Relaxed structures: SiO2

A uniaxial stress strained SiO2 along [100]. Positive strain is tensile. The atoms and the rest of the lattice relaxed, so that the only stress is the imposed one.

SiO2 (Fddd), -0.5% uniaxial strain along [100], relaxed in PBEsol (VASP):
{"group": "Fddd", "origin": 2, "cell": {"a": 4.715, "b": 9.487, "c": 14.843}, "sites": [["O", "16d", 0, 0, 0.5], ["O", "16f", 0.125, 0.3106, 0.125], ["Si", "16g", 0.125, 0.125, 0.4383]]}

SiO2 (Fddd), +0.5% uniaxial strain along [100], relaxed in PBEsol (VASP):
{"group": "Fddd", "origin": 2, "cell": {"a": 4.762, "b": 9.48, "c": 14.761}, "sites": [["O", "16d", 0, 0, 0.5], ["O", "16f", 0.125, 0.3112, 0.125], ["Si", "16g", 0.125, 0.125, 0.438]]}

SiO2 (Fddd), +1% uniaxial strain along [100], relaxed in PBEsol (VASP):
{"group": "Fddd", "origin": 2, "cell": {"a": 4.786, "b": 9.477, "c": 14.72}, "sites": [["O", "16d", 0, 0, 0.5], ["O", "16f", 0.125, 0.3114, 0.125], ["Si", "16g", 0.125, 0.125, 0.4379]]}

SiO2 (Fddd), +1% uniaxial strain along [100], other dimensions held, relaxed in PBEsol (VASP):
{"group": "Fddd", "origin": 2, "cell": {"a": 4.786, "b": 9.484, "c": 14.802}, "sites": [["O", "16d", 0, 0, 0.5], ["O", "16f", 0.125, 0.3121, 0.125], ["Si", "16g", 0.125, 0.125, 0.438]]}
